Relaxed structures: TlPS3

In TlPS3, every Tl atom was replaced by Ag or In. Each began in the structure of TlPS3, and the atoms and the lattice relaxed within its symmetry.

TlPS3 (Immm), relaxed in HSE06 (VASP):
{"group": "Immm", "cell": {"a": 7.099, "b": 8.346, "c": 9.096}, "sites": [["P", "4i", 0, 0, 0.3389], ["S", "4h", 0, 0.1844, 0.5], ["S", "8m", 0.2351, 0, 0.2244], ["Tl", "4g", 0, 0.2508, 0]]}

TlPS3 (Immm), relaxed in PBEsol (VASP):
{"group": "Immm", "cell": {"a": 6.806, "b": 7.755, "c": 8.94}, "sites": [["P", "4i", 0, 0, 0.3359], ["S", "4h", 0, 0.2013, 0.5], ["S", "8m", 0.2473, 0, 0.2187], ["Tl", "4g", 0, 0.2624, 0]]}

TlPS3 (Immm), relaxed in rSCAN (VASP):
{"group": "Immm", "cell": {"a": 6.957, "b": 8.048, "c": 9.058}, "sites": [["P", "4i", 0, 0, 0.3375], ["S", "4h", 0, 0.1926, 0.5], ["S", "8m", 0.2405, 0, 0.2229], ["Tl", "4g", 0, 0.2598, 0]]}

AgPS3 (Immm), unstable to distortion according to a learned potential, relaxed in r2SCAN (VASP):
{"group": "Immm", "cell": {"a": 6.974, "b": 7.925, "c": 8.853}, "sites": [["Ag", "4g", 0, 0.1744, 0], ["P", "4i", 0, 0, 0.3358], ["S", "4h", 0, 0.195, 0.5], ["S", "8m", 0.2375, 0, 0.2135]]}

InPS3 (Immm), relaxed in HSE06 (VASP):
{"group": "Immm", "cell": {"a": 7.148, "b": 8.102, "c": 8.966}, "sites": [["In", "4g", 0, 0.2512, 0], ["P", "4i", 0, 0, 0.3366], ["S", "4h", 0, 0.1895, 0.5], ["S", "8m", 0.2318, 0, 0.2181]]}

InPS3 (Immm), relaxed in PBEsol (VASP):
{"group": "Immm", "cell": {"a": 6.76, "b": 7.54, "c": 8.872}, "sites": [["In", "4g", 0, 0.2653, 0], ["P", "4i", 0, 0, 0.3343], ["S", "4h", 0, 0.2064, 0.5], ["S", "8m", 0.2478, 0, 0.2143]]}

InPS3 (Immm), relaxed in r2SCAN (VASP):
{"group": "Immm", "cell": {"a": 7.011, "b": 7.874, "c": 8.974}, "sites": [["In", "4g", 0, 0.2581, 0], ["P", "4i", 0, 0, 0.3354], ["S", "4h", 0, 0.1963, 0.5], ["S", "8m", 0.2371, 0, 0.217]]}

InPS3 (Immm), relaxed in rSCAN (VASP):
{"group": "Immm", "cell": {"a": 6.996, "b": 7.885, "c": 8.968}, "sites": [["In", "4g", 0, 0.2543, 0], ["P", "4i", 0, 0, 0.3356], ["S", "4h", 0, 0.1959, 0.5], ["S", "8m", 0.2373, 0, 0.2171]]}
